Relaxed structures: B4AlSb5

One point defect at a time was put into B4AlSb5: B vacancy (site 2 of 2); Al-on-B antisite (site 2 of 2); Sb vacancy (next to 3 B). The perfect cell has 30 atoms. Its lattice was held, and the atoms relaxed.

B4AlSb5 (Cm), relaxed in PBE (VASP):
{"group": "Cm", "cell": {"a": 6.696, "b": 19.44, "c": 3.844, "beta": 125.04}, "sites": [["Al", "2a", 0.4993, 0.5, 0.9991], ["B", "4b", 0.0003, 0.3929, 0.0003], ["B", "4b", 0.4961, 0.2941, 0.9961], ["Sb", "2a", 0.3116, 0, 0.8114], ["Sb", "4b", 0.2356, 0.3866, 0.7357], ["Sb", "4b", 0.2375, 0.2002, 0.7376]]}

A neutral B vacancy (site 2 of 2) in B4AlSb5 (Cm), 30-atom cell, relaxed in PBE (VASP):
29
Lattice="-3.8439 0 5.4821 7.6879 0 5.4821 1.922 9.7202 -2.7411" pbc="T T T"
B 3.852 7.646 0.007
Sb 1.916 3.893 1.298
Sb 1.924 7.521 1.293
Sb 5.77 7.523 1.31
Sb 1.923 0.01 1.727
B -1.904 5.688 2.719
B 1.917 5.712 2.711
B 5.774 5.689 2.685
B -1.91 2.074 2.75
B 1.917 2.095 2.75
Sb 0.006 2.213 4.045
Sb 3.85 5.696 4.027
Sb 7.699 5.803 4.033
Sb 3.819 2.432 4.09
Sb 0.012 5.819 4.055
Sb 3.848 9.714 4.51
Al 3.81 0.11 5.427
Al 0.024 0.005 5.482
B -0.014 3.999 5.479
B 7.683 3.993 5.479
B 3.844 7.568 5.478
B 7.682 7.629 5.459
Sb 1.966 3.858 6.733
Sb 5.755 3.871 6.759
Sb 5.773 7.482 6.772
Sb 5.746 0.004 7.189
Al 5.759 9.714 8.19
B 1.888 2.106 8.251
Sb 3.845 2.214 9.512

A neutral Al-on-B antisite (site 2 of 2) in B4AlSb5 (Cm), 30-atom cell, relaxed in PBE (VASP):
30
Lattice="-3.8439 0 5.4821 7.6879 0 5.4821 1.922 9.7202 -2.7411" pbc="T T T"
Sb 3.81 9.681 -1.099
B 0.047 4.008 -0.006
B 3.849 7.649 0.007
Sb 1.894 7.532 1.248
Sb 1.922 3.888 1.294
Sb 5.795 7.515 1.257
B 1.878 2.023 2.676
B 1.888 5.756 2.668
B 5.761 5.776 2.714
Al 5.786 9.65 2.744
B -1.876 2.053 2.83
B -1.884 5.748 2.77
Al 1.954 9.684 2.761
Sb 3.797 1.995 3.926
Sb 3.825 6.057 3.902
Sb 7.685 5.835 4.047
Sb 0.038 2.164 4.089
Sb 0.018 5.847 4.073
B -0.038 3.999 5.473
Al 3.844 4.025 5.479
B 3.848 7.707 5.47
B 7.673 7.661 5.455
Sb 5.761 7.498 6.753
Sb 1.733 3.891 6.93
Sb 5.959 3.876 6.936
Sb 1.964 0.025 7.183
Sb 5.776 0.026 7.195
B 1.903 2.041 8.244
Al 5.732 9.701 8.176
Sb 3.836 2.213 9.527

A neutral Sb vacancy (next to 3 B) in B4AlSb5 (Cm), 30-atom cell, relaxed in PBE (VASP):
29
Lattice="-3.8439 0 5.4821 7.6879 0 5.4821 1.922 9.7202 -2.7411" pbc="T T T"
Sb 3.859 9.654 -0.999
B -0.016 3.924 0.071
B 3.867 7.593 0.058
Sb 1.925 7.466 1.318
Sb 1.941 3.791 1.371
Sb 5.778 7.61 1.413
B 5.771 5.692 2.721
B -1.965 1.954 2.811
B 1.981 1.974 2.84
B -1.935 5.614 2.81
B 1.921 5.654 2.754
Al 2.08 9.644 2.797
Al 9.453 9.636 2.81
Al 3.866 2.307 3.87
Sb 0.025 2.093 4.056
Sb 0.025 5.746 4.115
Sb 3.852 5.706 4.093
Sb 7.666 5.745 4.118
Sb 7.322 9.64 4.442
Sb 4.165 9.649 4.487
B 3.861 3.801 5.469
B 0.004 3.902 5.503
B 3.855 7.573 5.549
B 7.632 7.597 5.535
Sb 1.947 3.789 6.815
Sb 5.742 3.779 6.855
Sb 5.745 7.4 6.869
B 1.919 1.966 8.306
Sb 3.814 2.138 9.603
